Relaxed structures: Cs4AuBr3

One point defect at a time was put into Cs4AuBr3: Br vacancy (site 2 of 2); Au-on-Br antisite (site 2 of 2); Au vacancy. The perfect cell has 32 atoms. Its lattice was held, and the atoms relaxed.

Cs4AuBr3 (Cmmm), relaxed in r2SCAN+D3(BJ)-ATM:
{"group": "Cmmm", "cell": {"a": 10.274, "b": 14.506, "c": 5.122}, "sites": [["Au", "2c", 0, 0.5, 0.5], ["Br", "2d", 0, 0, 0.5], ["Br", "4e", 0.25, 0.25, 0], ["Cs", "4g", 0.2499, 0.5, 0], ["Cs", "4j", 0, 0.2503, 0.5]]}

A neutral Br vacancy (site 2 of 2) in Cs4AuBr3 (Cmmm), 32-atom cell, spin-polarized, relaxed in HSE06:
{"group": "C2/m", "cell": {"a": 18.075, "b": 20.845, "c": 10.444, "beta": 125.3}, "sites": [["Au", "8j", 0.249, 0.3754, 0.4999], ["Br", "2a", 0, 0, 0], ["Br", "2b", 0, 0.5, 0], ["Br", "2c", 0, 0, 0.5], ["Br", "4g", 0, 0.2486, 0], ["Br", "4h", 0, 0.2502, 0.5], ["Br", "8j", 0.2496, 0.1252, 0.9983], ["Cs", "4i", 0.2451, 0, 0.2402], ["Cs", "4i", 0.2497, 0.5, 0.2487], ["Cs", "8j", 0.0006, 0.1249, 0.7492], ["Cs", "8j", 0.0019, 0.3732, 0.7552], ["Cs", "8j", 0.2494, 0.2506, 0.7516]]}

A neutral Br vacancy (site 2 of 2) in Cs4AuBr3 (Cmmm), 32-atom cell, spin-polarized, relaxed in PBEsol:
{"group": "C2/m", "cell": {"a": 17.59, "b": 20.279, "c": 10.167, "beta": 125.31}, "sites": [["Au", "8j", 0.2486, 0.3754, 0.4999], ["Br", "2a", 0, 0, 0], ["Br", "2b", 0, 0.5, 0], ["Br", "2c", 0, 0, 0.5], ["Br", "4g", 0, 0.2488, 0], ["Br", "4h", 0, 0.2507, 0.5], ["Br", "8j", 0.2499, 0.1248, 0.9985], ["Cs", "4i", 0.2451, 0, 0.2435], ["Cs", "4i", 0.25, 0, 0.7463], ["Cs", "8j", 0.0002, 0.3734, 0.7538], ["Cs", "8j", 0.0014, 0.125, 0.2529], ["Cs", "8j", 0.2494, 0.2506, 0.748]]}

A neutral Br vacancy (site 2 of 2) in Cs4AuBr3 (Cmmm), 32-atom cell, spin-polarized, relaxed in r2SCAN:
{"group": "C2/m", "cell": {"a": 17.909, "b": 20.649, "c": 10.35, "beta": 125.3}, "sites": [["Au", "8j", 0.2491, 0.3752, 0.4999], ["Br", "2a", 0, 0, 0], ["Br", "2b", 0, 0.5, 0], ["Br", "2c", 0, 0, 0.5], ["Br", "4g", 0, 0.2493, 0], ["Br", "4h", 0, 0.2502, 0.5], ["Br", "8j", 0.2494, 0.1251, 0.9981], ["Cs", "4i", 0.2464, 0, 0.2443], ["Cs", "4i", 0.25, 0, 0.748], ["Cs", "8j", 0.0008, 0.3739, 0.7531], ["Cs", "8j", 0.0009, 0.125, 0.2518], ["Cs", "8j", 0.2496, 0.2504, 0.7492]]}

A neutral Br vacancy (site 2 of 2) in Cs4AuBr3 (Cmmm), 32-atom cell, spin-polarized, relaxed in r2SCAN+D3(BJ)-ATM:
{"group": "C2/m", "cell": {"a": 17.776, "b": 20.488, "c": 10.274, "beta": 125.31}, "sites": [["Au", "8j", 0.2489, 0.3753, 0.4999], ["Br", "2a", 0, 0, 0], ["Br", "2b", 0, 0.5, 0], ["Br", "2c", 0, 0, 0.5], ["Br", "4g", 0, 0.2499, 0], ["Br", "4h", 0, 0.2501, 0.5], ["Br", "8j", 0.2491, 0.1251, 0.9978], ["Cs", "4i", 0.2479, 0, 0.2456], ["Cs", "4i", 0.2498, 0, 0.7476], ["Cs", "8j", 0.001, 0.3744, 0.7521], ["Cs", "8j", 0.0013, 0.125, 0.2518], ["Cs", "8j", 0.2498, 0.2502, 0.7489]]}

A neutral Au-on-Br antisite (site 2 of 2) in Cs4AuBr3 (Cmmm), 32-atom cell, relaxed in HSE06:
{"group": "C2/m", "cell": {"a": 18.075, "b": 20.845, "c": 10.444, "beta": 125.3}, "sites": [["Au", "2d", 0, 0.5, 0.5], ["Au", "8j", 0.2498, 0.375, 0.4997], ["Br", "2a", 0, 0, 0], ["Br", "2b", 0, 0.5, 0], ["Br", "2c", 0, 0, 0.5], ["Br", "4g", 0, 0.2491, 0], ["Br", "4h", 0, 0.2499, 0.5], ["Br", "8j", 0.2497, 0.1252, 0.999], ["Cs", "4i", 0.248, 0, 0.2443], ["Cs", "4i", 0.2497, 0.5, 0.2471], ["Cs", "8j", 0.0009, 0.1249, 0.7503], ["Cs", "8j", 0.0015, 0.374, 0.7535], ["Cs", "8j", 0.2497, 0.2503, 0.7524]]}

A neutral Au-on-Br antisite (site 2 of 2) in Cs4AuBr3 (Cmmm), 32-atom cell, relaxed in PBEsol:
{"group": "C2/m", "cell": {"a": 17.59, "b": 20.279, "c": 10.167, "beta": 125.31}, "sites": [["Au", "2d", 0, 0.5, 0.5], ["Au", "8j", 0.2496, 0.3752, 0.5001], ["Br", "2a", 0, 0, 0], ["Br", "2b", 0, 0.5, 0], ["Br", "2c", 0, 0, 0.5], ["Br", "4g", 0, 0.2505, 0], ["Br", "4h", 0, 0.2501, 0.5], ["Br", "8j", 0.2497, 0.125, 0.9996], ["Cs", "4i", 0.25, 0.5, 0.2508], ["Cs", "4i", 0.25, 0.5, 0.7504], ["Cs", "8j", 0.0002, 0.3753, 0.2507], ["Cs", "8j", 0.0009, 0.1251, 0.2509], ["Cs", "8j", 0.25, 0.2499, 0.7493]]}

A neutral Au-on-Br antisite (site 2 of 2) in Cs4AuBr3 (Cmmm), 32-atom cell, relaxed in r2SCAN:
{"group": "C2/m", "cell": {"a": 17.909, "b": 20.649, "c": 10.35, "beta": 125.3}, "sites": [["Au", "2d", 0, 0.5, 0.5], ["Au", "8j", 0.2496, 0.3751, 0.5], ["Br", "2a", 0, 0, 0], ["Br", "2b", 0, 0.5, 0], ["Br", "2c", 0, 0, 0.5], ["Br", "4g", 0, 0.2501, 0], ["Br", "4h", 0, 0.2501, 0.5], ["Br", "8j", 0.2498, 0.125, 0.9996], ["Cs", "4i", 0.2497, 0, 0.2488], ["Cs", "4i", 0.2499, 0.5, 0.25], ["Cs", "8j", 0.0002, 0.375, 0.7503], ["Cs", "8j", 0.0004, 0.125, 0.2505], ["Cs", "8j", 0.2499, 0.25, 0.75]]}

A neutral Au-on-Br antisite (site 2 of 2) in Cs4AuBr3 (Cmmm), 32-atom cell, relaxed in r2SCAN+D3(BJ)-ATM:
{"group": "C2/m", "cell": {"a": 17.776, "b": 20.488, "c": 10.274, "beta": 125.31}, "sites": [["Au", "2d", 0, 0.5, 0.5], ["Au", "8j", 0.2496, 0.3752, 0.5], ["Br", "2a", 0, 0, 0], ["Br", "2b", 0, 0.5, 0], ["Br", "2c", 0, 0, 0.5], ["Br", "4g", 0, 0.2503, 0], ["Br", "4h", 0, 0.2501, 0.5], ["Br", "8j", 0.2497, 0.125, 0.9996], ["Cs", "4i", 0.2499, 0, 0.2492], ["Cs", "4i", 0.2499, 0.5, 0.2502], ["Cs", "8j", 0.0001, 0.3751, 0.75], ["Cs", "8j", 0.0006, 0.1251, 0.2506], ["Cs", "8j", 0.25, 0.25, 0.7497]]}

A neutral Au vacancy in Cs4AuBr3 (Cmmm), 32-atom cell, spin-polarized, relaxed in HSE06:
{"group": "Immm", "cell": {"a": 10.444, "b": 14.752, "c": 20.845}, "sites": [["Au", "2b", 0, 0.5, 0.5], ["Au", "4j", 0, 0.5, 0.2496], ["Br", "2a", 0, 0, 0], ["Br", "2c", 0, 0, 0.5], ["Br", "4i", 0, 0, 0.2494], ["Br", "16o", 0.2499, 0.2502, 0.1249], ["Cs", "4g", 0, 0.2483, 0], ["Cs", "4h", 0, 0.2489, 0.5], ["Cs", "8l", 0, 0.2493, 0.2497], ["Cs", "8m", 0.2459, 0, 0.3741], ["Cs", "8m", 0.2476, 0, 0.1249]]}

A neutral Au vacancy in Cs4AuBr3 (Cmmm), 32-atom cell, spin-polarized, relaxed in PBEsol:
{"group": "Immm", "cell": {"a": 10.167, "b": 14.354, "c": 20.279}, "sites": [["Au", "2b", 0, 0.5, 0.5], ["Au", "4j", 0, 0.5, 0.2494], ["Br", "2a", 0, 0, 0], ["Br", "2c", 0, 0, 0.5], ["Br", "4i", 0, 0, 0.2479], ["Br", "16o", 0.2498, 0.2496, 0.3752], ["Cs", "4g", 0, 0.2482, 0], ["Cs", "4h", 0, 0.251, 0.5], ["Cs", "8l", 0, 0.2518, 0.2495], ["Cs", "8m", 0.246, 0, 0.3726], ["Cs", "8m", 0.2479, 0.5, 0.3754]]}

A neutral Au vacancy in Cs4AuBr3 (Cmmm), 32-atom cell, spin-polarized, relaxed in r2SCAN:
{"group": "Immm", "cell": {"a": 10.35, "b": 14.616, "c": 20.649}, "sites": [["Au", "2b", 0, 0.5, 0.5], ["Au", "4j", 0, 0.5, 0.2498], ["Br", "2a", 0, 0, 0], ["Br", "2c", 0, 0, 0.5], ["Br", "4i", 0, 0, 0.2489], ["Br", "16o", 0.2495, 0.25, 0.375], ["Cs", "4g", 0, 0.2489, 0], ["Cs", "4h", 0, 0.2505, 0.5], ["Cs", "8l", 0, 0.2509, 0.2496], ["Cs", "8m", 0.2473, 0, 0.3737], ["Cs", "8m", 0.2493, 0.5, 0.3752]]}

A neutral Au vacancy in Cs4AuBr3 (Cmmm), 32-atom cell, spin-polarized, relaxed in r2SCAN+D3(BJ)-ATM:
{"group": "Immm", "cell": {"a": 10.274, "b": 14.506, "c": 20.488}, "sites": [["Au", "2b", 0, 0.5, 0.5], ["Au", "4j", 0, 0.5, 0.2498], ["Br", "2a", 0, 0, 0], ["Br", "2c", 0, 0, 0.5], ["Br", "4i", 0, 0, 0.2495], ["Br", "16o", 0.2496, 0.2501, 0.375], ["Cs", "4g", 0, 0.2497, 0], ["Cs", "4h", 0, 0.2509, 0.5], ["Cs", "8l", 0, 0.2509, 0.2498], ["Cs", "8m", 0.2483, 0, 0.3744], ["Cs", "8m", 0.2493, 0.5, 0.3751]]}
